Computed properties of Sr3ZnGa3Si2 (P-62m)

This crystal was built from Sr3ZnAl3Si2 (P-62m) by replacing Al by Ga.

Method
The geometry is from r2SCAN (our DFT code, 500 eV cutoff) under symmetry constraints. Values from PBEsol (our DFT code), the machine-learned potential MACE-MPA-0 and revTPSS (VASP) follow a separate relaxation.

Computing times, on virtual CPUs of a shared AMD EPYC server
Method | k-points | One run
r2SCAN (our DFT code) | 5×5×6 | 63 s on 1 CPU
PBEsol (our DFT code) | 5×5×6 | 28 s on 1 CPU
revTPSS (VASP) | 5×5×6 | not given
TM (VASP) | 5×5×6 | not given
HSE06 (our DFT code) | 5×5×6 | 62 s on 4 CPUs
HISS (our DFT code) | 5×5×6 | 68 s on 4 CPUs
MACE-MPA-0 | n/a | under 1 s on 1 CPU
One run is the wall time to compute the 9-atom cell from scratch, at fixed geometry with those k-points, plus any analysis of its bands, orbitals and charges, which differs between methods.

The density of states is a broadened average over interpolated bands, and can be 20% or more from the value at the Fermi level itself.

Properties
Formation energy (eV/atom): r2SCAN gives −0.360, PBEsol gives −0.357, MACE-MPA-0 gives −0.315, revTPSS gives −0.351
Volume per atom (Å³): r2SCAN gives 23.28, PBEsol gives 22.43, MACE-MPA-0 gives 23.18, revTPSS gives 22.64
Bulk modulus (GPa): PBEsol gives 49, MACE-MPA-0 gives 41
Density of states at E_F (states/eV per atom): r2SCAN gives 0.28, PBEsol gives 0.37, revTPSS gives 0.37
Shear modulus (GPa): PBEsol gives 30, MACE-MPA-0 gives 20
Debye temperature from elasticity (K): PBEsol gives 289, MACE-MPA-0 gives 240
Highest phonon at Γ (cm⁻¹): PBEsol gives 249, MACE-MPA-0 gives 222

It has no band gap in r2SCAN. It has none in HSE06 or HISS either.

Stability
At 0 K, PBEsol in the program GPAW finds no imaginary vibration at the zone centre, though MACE-MPA-0 finds a vibration that is very soft or unstable.

Structure
The crystal is hexagonal (P-62m). Its primitive cell in extended XYZ format, in Å:
9
Lattice="7.2869 0 0 -3.6435 6.3107 0 0 0 4.556" pbc="T T T"
Ga -0.925 1.602 2.278
Ga 1.85 0 2.278
Ga 2.719 4.709 2.278
Si 3.643 2.104 2.278
Si 0 4.207 2.278
Zn 0 0 0
Sr -2.136 3.699 0
Sr 4.271 0 0
Sr 1.508 2.612 0